Ag2Cr3SeS5Te (P3)

Ag2Cr3SeS5Te was built from Ag2Cr3S6Te (P-62m; itself made from Ag2V3S6Te by substitution) by replacing 16.7% of the S by Se in an ordered pattern.

How was it computed?
GPAW relaxed the cell in PBEsol, with GPAW's PBE PAW data sets, plane waves to 550 eV, Gaussian smearing of 0.1 eV. That geometry also served for r2SCAN (VASP). A copy was also relaxed with the machine-learned potential MACE-MPA-0.

Computing times, on virtual CPUs of a shared server
Method | k-points | One run
PBEsol (GPAW) | 7×7×4 | 3.1 min on 8 CPUs
r2SCAN (VASP) | 7×7×4 | not given
MACE-MPA-0 | n/a | under 1 s on 1 CPU
One run is the wall time to compute the 12-atom cell from scratch, at fixed geometry with those k-points, plus any analysis of its bands, orbitals and charges, which differs between methods.

The density of states is a broadened average over interpolated bands, and can be 20% or more from the value at the Fermi level itself. The formation energy's elemental references include the S8 molecule. The spins were started parallel, and another order may lie lower.

Where are the atoms?
The crystal is trigonal (P3). Its primitive cell in extended XYZ format, in Å:
12
Lattice="5.4308 0 0 -2.7154 4.7032 0 0 0 7.9811" pbc="T T T"
Se 0 3.135 1.5
S 0 3.135 6.618
S 2.715 1.568 1.441
S 2.715 1.568 6.472
S 0 0 1.294
S 0 0 6.62
Cr 1.867 3.046 7.946
Cr 1.859 0.094 7.946
Cr 4.42 1.563 7.946
Ag 2.715 1.568 3.965
Ag 0 3.135 4.119
Te 0 0 3.992

What is known of its stability?
At 0 K, MACE-MPA-0 finds it unstable, with imaginary vibration at the zone centre (down to 29i cm⁻¹).

What does the calculation predict?
Method | Formation energy (eV/atom) | Spin moment per atom (μB) | Volume per atom (Å³) | Density of states within 0.4 eV of E_F (states/eV per atom)
PBEsol | n/a | 0.17 | 16.99 | 0.45
MACE-MPA-0 | −0.417 | n/a | 18.01 | n/a
r2SCAN | n/a | 0.17 | n/a | 0.33

It has no band gap in PBEsol, and the states at the Fermi level are mainly Cr d.